Relaxed structures: YScN2

Films of YScN2 with (110) faces were cut to different thicknesses. Each has the bulk's composition, and bare surfaces. Indices refer to the conventional cell of the ordered crystal (P4/mmm). On the cubic axes of the simpler crystal in which Sc and Y aren't told apart, (110) is of the type {100}. The in-plane lattice was held at the bulk's, and all atoms relaxed.

The (110) surface of YScN2 (P4/mmm), 4.7 Å film, relaxed in PBEsol (Quantum ESPRESSO):
8
Lattice="4.6722 0 0 0 4.6862 0 0 0 15.3437" pbc="T T F"
Y 2.336 0 6.457
N 0 0 6.64
N 2.336 2.343 6.575
Sc 0 2.343 6.666
Sc 0 0 8.678
N 0 2.343 8.703
N 2.336 0 8.768
Y 2.336 2.343 8.887

The (110) surface of YScN2 (P4/mmm), 7.0 Å film, relaxed in PBEsol (Quantum ESPRESSO):
12
Lattice="4.6722 0 0 0 4.6862 0 0 0 17.6874" pbc="T T F"
Y 2.336 0 6.474
N 2.336 2.343 6.526
N 0 0 6.662
Sc 0 2.343 6.68
Sc 0 0 8.844
N 2.336 0 8.844
N 0 2.343 8.844
Y 2.336 2.343 8.844
N 0 0 11.025
Sc 0 2.343 11.008
Y 2.336 0 11.214
N 2.336 2.343 11.161

The (110) surface of YScN2 (P4/mmm), 9.4 Å film, relaxed in PBEsol (Quantum ESPRESSO):
16
Lattice="4.6722 0 0 0 4.6862 0 0 0 20.031" pbc="T T F"
Y 2.336 0 6.449
N 2.336 2.343 6.52
N 0 0 6.686
Sc 0 2.343 6.696
Sc 0 0 8.81
N 2.336 0 8.81
N 0 2.343 8.81
Y 2.336 2.343 8.861
N 0 0 11.221
Y 2.336 0 11.17
Sc 0 2.343 11.221
N 2.336 2.343 11.221
Sc 0 0 13.335
N 0 2.343 13.345
N 2.336 0 13.511
Y 2.336 2.343 13.582

The (110) surface of YScN2 (P4/mmm), 11.7 Å film, relaxed in PBEsol (Quantum ESPRESSO):
20
Lattice="4.6722 0 0 0 4.6862 0 0 0 22.3747" pbc="T T F"
Y 2.336 0 6.46
N 2.336 2.343 6.525
N 0 0 6.691
Sc 0 2.343 6.704
Sc 0 0 8.842
N 2.336 0 8.812
N 0 2.343 8.844
Y 2.336 2.343 8.85
N 0 0 11.187
Y 2.336 0 11.187
Sc 0 2.343 11.187
N 2.336 2.343 11.187
Sc 0 0 13.533
N 0 2.343 13.531
Y 2.336 2.343 13.525
N 2.336 0 13.563
N 0 0 15.684
Sc 0 2.343 15.671
N 2.336 2.343 15.85
Y 2.336 0 15.914
